Relaxed structures: VRh

In VRh, one Rh atom in 16 was replaced by Co or Ni. All runs used one cell of 32 atoms, in which the atoms and the lattice relaxed.

VRh (P4/mmm), relaxed in HSE12s:
{"group": "P4/mmm", "cell": {"a": 2.687, "c": 3.622}, "sites": [["Rh", "1d", 0.5, 0.5, 0.5], ["V", "1a", 0, 0, 0]]}

Co substituting for Rh in VRh (P4/mmm), 1 in 16, relaxed in r2SCAN:
{"group": "I4/mmm", "cell": {"a": 7.662, "c": 14.481}, "sites": [["Co", "2b", 0, 0, 0.5], ["Rh", "2a", 0, 0, 0], ["Rh", "4c", 0, 0.5, 0], ["Rh", "4d", 0, 0.5, 0.25], ["Rh", "4e", 0, 0, 0.2423], ["Rh", "8f", 0.25, 0.25, 0.25], ["Rh", "8h", 0.247, 0.247, 0.5], ["V", "16n", 0, 0.2396, 0.3763], ["V", "16n", 0, 0.2575, 0.1248]]}

Co substituting for Rh in VRh (P4/mmm), 1 in 16, relaxed in PBEsol:
{"group": "I4/mmm", "cell": {"a": 7.612, "c": 14.438}, "sites": [["Co", "2b", 0, 0, 0.5], ["Rh", "2a", 0, 0, 0], ["Rh", "4c", 0, 0.5, 0], ["Rh", "4d", 0, 0.5, 0.25], ["Rh", "4e", 0, 0, 0.2453], ["Rh", "8f", 0.25, 0.25, 0.25], ["Rh", "8h", 0.247, 0.247, 0.5], ["V", "16n", 0, 0.2421, 0.3765], ["V", "16n", 0, 0.2551, 0.1249]]}

Co substituting for Rh in VRh (P4/mmm), 1 in 16, relaxed in HSE06 (doubtful: the cells may differ in a second way, such as a distortion that only some of them made, so their differences needn't come from the stated change):
{"group": "I4/mmm", "cell": {"a": 7.666, "c": 14.307}, "sites": [["Co", "2b", 0, 0, 0.5], ["Rh", "2a", 0, 0, 0], ["Rh", "4c", 0, 0.5, 0], ["Rh", "4d", 0, 0.5, 0.25], ["Rh", "4e", 0, 0, 0.2284], ["Rh", "8f", 0.25, 0.25, 0.25], ["Rh", "8h", 0.2487, 0.2487, 0.5], ["V", "16n", 0, 0.2295, 0.3754], ["V", "16n", 0, 0.2686, 0.1241]]}

Co substituting for Rh in VRh (P4/mmm), 1 in 16, relaxed in HSE12s (doubtful: the cells may differ in a second way, such as a distortion that only some of them made, so their differences needn't come from the stated change):
{"group": "I4/mmm", "cell": {"a": 7.679, "c": 14.202}, "sites": [["Co", "2b", 0, 0, 0.5], ["Rh", "2a", 0, 0, 0], ["Rh", "4c", 0, 0.5, 0], ["Rh", "4d", 0, 0.5, 0.25], ["Rh", "4e", 0, 0, 0.2266], ["Rh", "8f", 0.25, 0.25, 0.25], ["Rh", "8h", 0.2496, 0.2496, 0.5], ["V", "16n", 0, 0.2264, 0.3755], ["V", "16n", 0, 0.2675, 0.1241]]}

Ni substituting for Rh in VRh (P4/mmm), 1 in 16, relaxed in r2SCAN:
{"group": "I4/mmm", "cell": {"a": 7.646, "c": 14.554}, "sites": [["Ni", "2b", 0, 0, 0.5], ["Rh", "2a", 0, 0, 0], ["Rh", "4c", 0, 0.5, 0], ["Rh", "4d", 0, 0.5, 0.25], ["Rh", "4e", 0, 0, 0.2463], ["Rh", "8f", 0.25, 0.25, 0.25], ["Rh", "8h", 0.2455, 0.2455, 0.5], ["V", "16n", 0, 0.2445, 0.3755], ["V", "16n", 0, 0.254, 0.125]]}

Ni substituting for Rh in VRh (P4/mmm), 1 in 16, relaxed in PBEsol:
{"group": "I4/mmm", "cell": {"a": 7.6, "c": 14.499}, "sites": [["Ni", "2b", 0, 0, 0.5], ["Rh", "2a", 0, 0, 0], ["Rh", "4c", 0, 0.5, 0], ["Rh", "4d", 0, 0.5, 0.25], ["Rh", "4e", 0, 0, 0.2478], ["Rh", "8f", 0.25, 0.25, 0.25], ["Rh", "8h", 0.2457, 0.2457, 0.5], ["V", "16n", 0, 0.2461, 0.3756], ["V", "16n", 0, 0.2526, 0.125]]}

Ni substituting for Rh in VRh (P4/mmm), 1 in 16, relaxed in HSE06 (doubtful: the cells may differ in a second way, such as a distortion that only some of them made, so their differences needn't come from the stated change):
{"group": "I4/mmm", "cell": {"a": 7.602, "c": 14.5}, "sites": [["Ni", "2b", 0, 0, 0.5], ["Rh", "2a", 0, 0, 0], ["Rh", "4c", 0, 0.5, 0], ["Rh", "4d", 0, 0.5, 0.25], ["Rh", "4e", 0, 0, 0.2375], ["Rh", "8f", 0.25, 0.25, 0.25], ["Rh", "8h", 0.246, 0.246, 0.5], ["V", "16n", 0, 0.2364, 0.3749], ["V", "16n", 0, 0.262, 0.1246]]}

Ni substituting for Rh in VRh (P4/mmm), 1 in 16, relaxed in HSE12s (doubtful: the cells may differ in a second way, such as a distortion that only some of them made, so their differences needn't come from the stated change):
{"group": "I4/mmm", "cell": {"a": 7.569, "c": 14.51}, "sites": [["Ni", "2b", 0, 0, 0.5], ["Rh", "2a", 0, 0, 0], ["Rh", "4c", 0, 0.5, 0], ["Rh", "4d", 0, 0.5, 0.25], ["Rh", "4e", 0, 0, 0.2383], ["Rh", "8f", 0.25, 0.25, 0.25], ["Rh", "8h", 0.2457, 0.2457, 0.5], ["V", "16n", 0, 0.2375, 0.3749], ["V", "16n", 0, 0.2605, 0.1245]]}
